Relaxed structures: MnPt2Ni3

Hydrostatic pressure was applied to MnPt2Ni3. The atoms and the lattice relaxed at each pressure.

MnPt2Ni3 (Pmmm), at 4 GPa, spin-polarized, relaxed in PBEsol (VASP):
{"group": "Pmmm", "cell": {"a": 2.651, "b": 3.49, "c": 7.847}, "sites": [["Mn", "1a", 0, 0, 0], ["Ni", "1h", 0.5, 0.5, 0.5], ["Ni", "2t", 0.5, 0.5, 0.1549], ["Pt", "2q", 0, 0, 0.3255]]}

MnPt2Ni3 (Pmmm), at 8 GPa, spin-polarized, relaxed in PBEsol (VASP):
{"group": "Pmmm", "cell": {"a": 2.641, "b": 3.456, "c": 7.819}, "sites": [["Mn", "1a", 0, 0, 0], ["Ni", "1h", 0.5, 0.5, 0.5], ["Ni", "2t", 0.5, 0.5, 0.1541], ["Pt", "2q", 0, 0, 0.3254]]}

MnPt2Ni3 (Pmmm), at 12 GPa, spin-polarized, relaxed in PBEsol (VASP):
{"group": "Pmmm", "cell": {"a": 2.631, "b": 3.429, "c": 7.791}, "sites": [["Mn", "1a", 0, 0, 0], ["Ni", "1h", 0.5, 0.5, 0.5], ["Ni", "2t", 0.5, 0.5, 0.1534], ["Pt", "2q", 0, 0, 0.3253]]}
